Relaxed structures: Pt2Ni3

Films of Pt2Ni3 with (001) faces were cut to different thicknesses. Each has the bulk's composition, and bare surfaces. Indices refer to the conventional cell of the ordered crystal (C2/m). On the cubic axes of the simpler crystal in which Ni and Pt aren't told apart, (001) is of the type {210}. The in-plane lattice was held at the bulk's, and all atoms relaxed.

The (001) surface of Pt2Ni3 (C2/m), 4.2 Å film, spin-polarized, relaxed in PBE:
5
Lattice="3.7412 0 0 -1.8706 4.1251 0 0 0 16.4087" pbc="T T F"
Ni 1.871 0.757 6.744
Pt 0 2.434 7.288
Ni 1.871 4.07 8.204
Pt 1.871 1.58 9.121
Ni 0 3.257 9.665

The (001) surface of Pt2Ni3 (C2/m), 8.4 Å film, spin-polarized, relaxed in PBE:
10
Lattice="3.7412 0 0 -1.8706 4.1251 0 0 0 20.6112" pbc="T T F"
Ni 1.871 0.727 6.696
Pt 0 2.414 7.302
Ni 1.871 4.024 8.164
Pt 1.871 1.534 9.059
Ni 0 3.235 9.911
Ni 0 0.724 10.7
Pt 1.871 2.424 11.552
Ni 0 4.059 12.447
Pt 0 1.545 13.309
Ni 1.871 3.231 13.915

The (001) surface of Pt2Ni3 (C2/m), 12.6 Å film, spin-polarized, relaxed in PBE:
15
Lattice="3.7412 0 0 -1.8706 4.1251 0 0 0 24.8137" pbc="T T F"
Ni 1.871 0.735 6.709
Pt 0 2.418 7.306
Ni 1.871 4.026 8.149
Pt 1.871 1.537 9.061
Ni 0 3.239 9.906
Ni 0 0.73 10.688
Pt 1.871 2.43 11.56
Ni 0 4.014 12.407
Pt 0 1.473 13.253
Ni 1.871 3.173 14.126
Ni 1.871 0.664 14.907
Pt 0 2.366 15.753
Ni 1.871 4.002 16.665
Pt 1.871 1.485 17.508
Ni 0 3.168 18.105
